Relaxed structures: RuCo3Si4

Biaxial strain was applied to RuCo3Si4 in the (0001) plane. Positive strain is tensile. Indices refer to the conventional cell of the ordered crystal (R3). On the cubic axes of the simpler crystal in which Co and Ru aren't told apart, (0001) is of the type {111}. The atoms and the rest of the lattice relaxed, so that the only stress is the imposed one.

RuCo3Si4 (R3), -1.5% biaxial strain in the (0001) plane, spin-polarized, relaxed in PBE (VASP):
{"group": "R3", "cell": {"a": 6.286, "c": 7.966}, "sites": [["Co", "9b", 0.1043, 0.6911, 0.5479], ["Ru", "3a", 0, 0, 0.361], ["Si", "3a", 0, 0, 0.6623], ["Si", "9b", 0.0381, 0.2631, 0.111]]}

RuCo3Si4 (R3), -0.75% biaxial strain in the (0001) plane, spin-polarized, relaxed in PBE (VASP):
{"group": "R3", "cell": {"a": 6.334, "c": 7.918}, "sites": [["Co", "9b", 0.1034, 0.6902, 0.5476], ["Ru", "3a", 0, 0, 0.3611], ["Si", "3a", 0, 0, 0.663], ["Si", "9b", 0.0384, 0.2638, 0.1111]]}

RuCo3Si4 (R3), +0.75% biaxial strain in the (0001) plane, spin-polarized, relaxed in PBE (VASP):
{"group": "R3", "cell": {"a": 6.43, "c": 7.825}, "sites": [["Co", "9b", 0.0217, 0.768, 0.1197], ["Ru", "3a", 0, 0, 0.6387], ["Si", "3a", 0, 0, 0.3356], ["Si", "9b", 0.1072, 0.4013, 0.5555]]}

RuCo3Si4 (R3), +1.5% biaxial strain in the (0001) plane, spin-polarized, relaxed in PBE (VASP):
{"group": "R3", "cell": {"a": 6.478, "c": 7.779}, "sites": [["Co", "9b", 0.0208, 0.7668, 0.12], ["Ru", "3a", 0, 0, 0.6387], ["Si", "3a", 0, 0, 0.3348], ["Si", "9b", 0.1067, 0.4005, 0.5555]]}

RuCo3Si4 (R3), +1.5% biaxial strain in the (0001) plane, other dimensions held, spin-polarized, relaxed in PBE (VASP):
{"group": "R3", "cell": {"a": 6.478, "c": 7.871}, "sites": [["Co", "9b", 0.0195, 0.7671, 0.1202], ["Ru", "3a", 0, 0, 0.6377], ["Si", "3a", 0, 0, 0.3352], ["Si", "9b", 0.1079, 0.4011, 0.5555]]}
